Orthorhombic Bi2OSF2 from first principles

The starting structure is a calculated one from the Alexandria database (agm004737818).

The DFT code relaxed the cell in PBEsol, with the DFT code's soft PAW datasets, plane waves to 420 eV, Gaussian smearing of 0.02 eV. That geometry also served for the hybrid HSE06 and the hybrid HISS+SOC. A copy was also relaxed with the machine-learned potential SevenNet-0+D3(BJ).

Computing times, on virtual CPUs of a shared AMD EPYC server
Method | k-points | One run
PBEsol | 6×3×3 | 24 s on 1 CPU
r2SCAN | 6×3×3 | 23 s on 1 CPU
HSE06 | 4×2×2 | 70 s on 1 CPU
HISS+SOC | 4×2×2 | 5.8 min on 2 CPUs
SevenNet-0+D3(BJ) | n/a | under 1 s on 1 CPU
One run is the wall time to compute the 12-atom cell from scratch, at fixed geometry with those k-points, plus any analysis of its bands, orbitals and charges, which differs between methods. Semilocal runs correct the energies, forces and stresses of HSE06 and HISS+SOC for a coarse k-mesh, and a single run's time leaves them out.

The formation energy's elemental references include the S8 molecule. HISS is a doubly range-separated hybrid on PBE, with exact exchange only at middle range. The HSE06 k-mesh is coarse, which can put its gap about 0.05 eV off.

Orthorhombic, Pmc21 (No. 26), with a = 3.757 Å, b = 7.688 Å, c = 7.072 Å
O 2a (0, 0.193, 0.710)
F 2a (0, 0.433, 0.420), 2b (1/2, 0.691, 0.474)
S 2b (1/2, 0.105, 0.365)
Bi 2a (0, 0.107, 0.009), 2b (1/2, 0.646, 0.120)

Property | Method and value
Band gap (eV) | PBEsol gives 2.37, HSE06 gives 3.33, HISS+SOC gives 3.08
Formation energy (eV/atom) | PBEsol gives −1.529, SevenNet-0+D3(BJ) gives −1.575
Volume per atom (Å³) | PBEsol gives 17.02, SevenNet-0+D3(BJ) gives 16.92
Bulk modulus (GPa) | SevenNet-0+D3(BJ) gives 40
Harmonic-mean electron mass (m_e) | HISS+SOC gives 0.816
Harmonic-mean hole mass (m_e) | PBEsol gives 1.24, HSE06 gives 1.23, HISS+SOC gives 1.02
Highest TO phonon at Γ (cm⁻¹) | PBEsol gives 480, SevenNet-0+D3(BJ) gives 466

In PBEsol the gap is nearly direct; the valence edge is mainly S p and O p; the conduction edge is mainly Bi p.

At 0 K, PBEsol finds it unstable, with imaginary vibration at the zone centre (down to 27i cm⁻¹).